Relaxed structures: Sr4PBiO

In Sr4PBiO, one Bi atom in 5 was replaced by Sn or Sb. All runs used one cell of 35 atoms, in which the atoms and the lattice relaxed.

Sr4PBiO (I4mm), relaxed in vdW-DF (SIESTA):
{"group": "I4mm", "cell": {"a": 4.972, "c": 17.495}, "sites": [["Bi", "2a", 0, 0, 0.1953], ["O", "2a", 0, 0, 0.858], ["P", "2a", 0, 0, 0.4664], ["Sr", "2a", 0, 0, 0], ["Sr", "2a", 0, 0, 0.6436], ["Sr", "4b", 0, 0.5, 0.3423]]}

Sn substituting for Bi in Sr4PBiO (I4mm), 1 in 5, relaxed in r2SCAN (VASP):
{"group": "I4", "cell": {"a": 10.915, "c": 17.355}, "sites": [["Bi", "8c", 0.0992, 0.7001, 0.505], ["O", "2a", 0, 0, 0.3413], ["O", "8c", 0.1, 0.7, 0.8407], ["P", "2a", 0, 0, 0.7324], ["P", "8c", 0.1005, 0.6989, 0.2348], ["Sn", "2a", 0, 0, 0.0053], ["Sr", "2a", 0, 0, 0.1992], ["Sr", "2a", 0, 0, 0.5553], ["Sr", "4b", 0, 0.5, 0.3573], ["Sr", "8c", 0.0977, 0.7016, 0.7004], ["Sr", "8c", 0.0989, 0.7031, 0.0573], ["Sr", "8c", 0.0995, 0.1988, 0.8584], ["Sr", "8c", 0.1006, 0.1999, 0.3565]]}

Sn substituting for Bi in Sr4PBiO (I4mm), 1 in 5, relaxed in PBEsol (VASP):
{"group": "I4", "cell": {"a": 10.804, "c": 17.192}, "sites": [["Bi", "8c", 0.0989, 0.7002, 0.505], ["O", "2a", 0, 0, 0.3403], ["O", "8c", 0.0999, 0.7, 0.8401], ["P", "2a", 0, 0, 0.7329], ["P", "8c", 0.1006, 0.6988, 0.2352], ["Sn", "2a", 0, 0, 0.0053], ["Sr", "2a", 0, 0, 0.1987], ["Sr", "2a", 0, 0, 0.5556], ["Sr", "4b", 0, 0.5, 0.3573], ["Sr", "8c", 0.0973, 0.7019, 0.7001], ["Sr", "8c", 0.0988, 0.7034, 0.0576], ["Sr", "8c", 0.0995, 0.1988, 0.8587], ["Sr", "8c", 0.1007, 0.1999, 0.3564]]}

Sn substituting for Bi in Sr4PBiO (I4mm), 1 in 5, relaxed in vdW-DF (SIESTA):
{"group": "I4", "cell": {"a": 11.092, "c": 17.589}, "sites": [["Bi", "8c", 0.099, 0.7002, 0.5052], ["O", "2a", 0, 0, 0.3413], ["O", "8c", 0.0999, 0.7, 0.8412], ["P", "2a", 0, 0, 0.7319], ["P", "8c", 0.1006, 0.6988, 0.2344], ["Sn", "2a", 0, 0, 0.0055], ["Sr", "2a", 0, 0, 0.1986], ["Sr", "2a", 0, 0, 0.5552], ["Sr", "4b", 0, 0.5, 0.3572], ["Sr", "8c", 0.097, 0.7021, 0.7003], ["Sr", "8c", 0.0987, 0.7035, 0.0575], ["Sr", "8c", 0.0995, 0.1987, 0.8587], ["Sr", "8c", 0.1007, 0.1999, 0.3561]]}

Sb substituting for Bi in Sr4PBiO (I4mm), 1 in 5, relaxed in r2SCAN (VASP):
{"group": "I4", "cell": {"a": 10.933, "c": 17.22}, "sites": [["Bi", "8c", 0.0998, 0.7001, 0.1045], ["O", "2a", 0, 0, 0.9409], ["O", "8c", 0.0998, 0.7002, 0.4423], ["P", "2a", 0, 0, 0.3342], ["P", "8c", 0.1003, 0.6998, 0.8337], ["Sb", "2a", 0, 0, 0.6037], ["Sr", "2a", 0, 0, 0.1561], ["Sr", "2a", 0, 0, 0.7989], ["Sr", "4b", 0, 0.5, 0.4581], ["Sr", "8c", 0.0985, 0.7006, 0.3002], ["Sr", "8c", 0.0995, 0.7017, 0.6557], ["Sr", "8c", 0.1, 0.1995, 0.4588], ["Sr", "8c", 0.1, 0.1999, 0.9573]]}

Sb substituting for Bi in Sr4PBiO (I4mm), 1 in 5, relaxed in PBEsol (VASP):
{"group": "I4", "cell": {"a": 10.824, "c": 17.062}, "sites": [["Bi", "8c", 0.0997, 0.7002, 0.5046], ["O", "2a", 0, 0, 0.3401], ["O", "8c", 0.0997, 0.7002, 0.8418], ["P", "2a", 0, 0, 0.7347], ["P", "8c", 0.1004, 0.6997, 0.2341], ["Sb", "2a", 0, 0, 0.0036], ["Sr", "2a", 0, 0, 0.1985], ["Sr", "2a", 0, 0, 0.5565], ["Sr", "4b", 0, 0.5, 0.3581], ["Sr", "8c", 0.0983, 0.7008, 0.7], ["Sr", "8c", 0.0994, 0.7019, 0.0561], ["Sr", "8c", 0.1, 0.1994, 0.859], ["Sr", "8c", 0.1, 0.1999, 0.3572]]}

Sb substituting for Bi in Sr4PBiO (I4mm), 1 in 5, relaxed in vdW-DF (SIESTA):
{"group": "I4", "cell": {"a": 11.109, "c": 17.449}, "sites": [["Bi", "8c", 0.0998, 0.7002, 0.5048], ["O", "2a", 0, 0, 0.3412], ["O", "8c", 0.0997, 0.7002, 0.8428], ["P", "2a", 0, 0, 0.7338], ["P", "8c", 0.1003, 0.6998, 0.2333], ["Sb", "2a", 0, 0, 0.0038], ["Sr", "2a", 0, 0, 0.1986], ["Sr", "2a", 0, 0, 0.5561], ["Sr", "4b", 0, 0.5, 0.3581], ["Sr", "8c", 0.0982, 0.7007, 0.7001], ["Sr", "8c", 0.0994, 0.7018, 0.0558], ["Sr", "8c", 0.1, 0.1994, 0.8589], ["Sr", "8c", 0.1, 0.1999, 0.3571]]}
